Computed properties of PdSnSe3 (P21/m)

The starting structure is a calculated one from the Alexandria database (agm005864269).

How was it computed?
The geometry is from r2SCAN+D3(BJ) (our DFT code, 500 eV cutoff) under symmetry constraints. Single-point runs followed with the hybrid HSE06+D3(BJ) (our DFT code) and the hybrid HSE12s (our DFT code). Values from rVV10 (our DFT code) follow a separate relaxation.

Computing times, on virtual CPUs of a shared AMD EPYC server
Method | k-points | One run
r2SCAN+D3(BJ) (our DFT code) | 5×8×3 | 91 s on 1 CPU
r2SCAN+D3(BJ) (VASP) | 5×8×3 | not given
rVV10 (our DFT code) | 5×8×3 | 65 s on 1 CPU
v2-sregTM (VASP) | 5×8×3 | not given
r2SCAN+D3(BJ)-ATM (our DFT code) | 5×8×3 | 56 s on 1 CPU
HSE06+D3(BJ) (our DFT code) | 5×8×3 | 91 s on 6 CPUs
HSE12s (our DFT code) | 5×8×3 | 64 s on 6 CPUs
One run is the wall time to compute the 10-atom cell from scratch, at fixed geometry with those k-points, plus any analysis of its bands, orbitals and charges, which differs between methods.

HSE06+D3(BJ) tends to make a metal's bands too wide and its moments too large, so a GGA is often nearer to measurement. HSE12s tends to make a metal's bands too wide and its moments too large, so a GGA is often nearer to measurement. HSE12s is a refit of the screened hybrid HSE06, with more exact exchange of half the range. The density of states is a broadened average over interpolated bands, and can be 20% or more from the value at the Fermi level itself.

Where are the atoms?
data_PdSnSe3
_symmetry_space_group_name_H-M 'P21/m'
_symmetry_Int_Tables_number 11
_cell_length_a 6.566
_cell_length_b 3.823
_cell_length_c 9.142
_cell_angle_alpha 90
_cell_angle_beta 90.03
_cell_angle_gamma 90
loop_
_atom_site_label
_atom_site_fract_x
_atom_site_fract_y
_atom_site_fract_z
Se1 0.0584 0.25 0.1683
Se2 0.3987 0.25 0.8448
Se3 0.2144 0.75 0.5119
Pd1 0.0845 0.25 0.6774
Sn1 0.4131 0.25 0.3031

What does the calculation predict?
Formation energy (eV/atom): r2SCAN+D3(BJ) gives −0.362, rVV10 gives −0.300
Volume per atom (Å³): r2SCAN+D3(BJ) gives 22.95, rVV10 gives 24.32
Bulk modulus (GPa): rVV10 gives 41
Density of states at E_F (states/eV per atom): r2SCAN+D3(BJ) gives 0.39, HSE06+D3(BJ) gives 0.29, rVV10 gives 0.40, HSE12s gives 0.31
Shear modulus (GPa): rVV10 gives 13
Highest phonon at Γ (cm⁻¹): rVV10 gives 192

It has no band gap in r2SCAN+D3(BJ), and the states at the Fermi level are mainly Se p and Pd d. It has none in HSE06+D3(BJ) or HSE12s either.

What is known of its stability?
At 0 K, rVV10 finds no imaginary vibration at the zone centre.